Relaxed structures: Si3Ge

In Si3Ge, one Si atom in 24 (next to 4 Si) was replaced by Ga or As. All runs used one cell of 32 atoms, in which the atoms and the lattice relaxed.

Ga substituting for Si (next to 4 Si) in Si3Ge (P-4m2), 1 in 24, relaxed in r2SCAN (VASP):
{"group": "I-42m", "cell": {"a": 11.001, "c": 10.989}, "sites": [["Ga", "2a", 0, 0, 0], ["Ge", "16j", 0.001, 0.2504, 0.7497], ["Si", "2b", 0, 0, 0.5], ["Si", "4c", 0, 0.5, 0], ["Si", "8i", 0.1242, 0.1242, 0.377], ["Si", "8i", 0.1265, 0.1265, 0.8766], ["Si", "8i", 0.2493, 0.2493, 0.4988], ["Si", "16j", 0.1244, 0.3746, 0.1218]]}

Ga substituting for Si (next to 4 Si) in Si3Ge (P-4m2), 1 in 24, relaxed in PBE (VASP):
{"group": "I-42m", "cell": {"a": 11.084, "c": 11.073}, "sites": [["Ga", "2a", 0, 0, 0], ["Ge", "16j", 0.0012, 0.2505, 0.7496], ["Si", "2b", 0, 0, 0.5], ["Si", "4c", 0, 0.5, 0], ["Si", "8i", 0.1241, 0.1241, 0.3773], ["Si", "8i", 0.1268, 0.1268, 0.8768], ["Si", "8i", 0.2491, 0.2491, 0.4987], ["Si", "16j", 0.1244, 0.3746, 0.1213]]}

As substituting for Si (next to 4 Si) in Si3Ge (P-4m2), 1 in 24, relaxed in r2SCAN (VASP):
{"group": "I-42m", "cell": {"a": 10.998, "c": 10.95}, "sites": [["As", "2a", 0, 0, 0], ["Ge", "16j", 0.0014, 0.2505, 0.2504], ["Si", "2b", 0, 0, 0.5], ["Si", "4c", 0, 0.5, 0], ["Si", "8i", 0.1249, 0.1249, 0.3781], ["Si", "8i", 0.1289, 0.1289, 0.8743], ["Si", "8i", 0.2492, 0.2492, 0.5014], ["Si", "16j", 0.1247, 0.3748, 0.6222]]}

As substituting for Si (next to 4 Si) in Si3Ge (P-4m2), 1 in 24, relaxed in PBE (VASP):
{"group": "I-42m", "cell": {"a": 11.077, "c": 11.038}, "sites": [["As", "2a", 0, 0, 0], ["Ge", "16j", 0.0016, 0.2507, 0.2506], ["Si", "2b", 0, 0, 0.5], ["Si", "4c", 0, 0.5, 0], ["Si", "8i", 0.1249, 0.1249, 0.3786], ["Si", "8i", 0.1293, 0.1293, 0.8742], ["Si", "8i", 0.2491, 0.2491, 0.5014], ["Si", "16j", 0.1246, 0.3748, 0.6217]]}
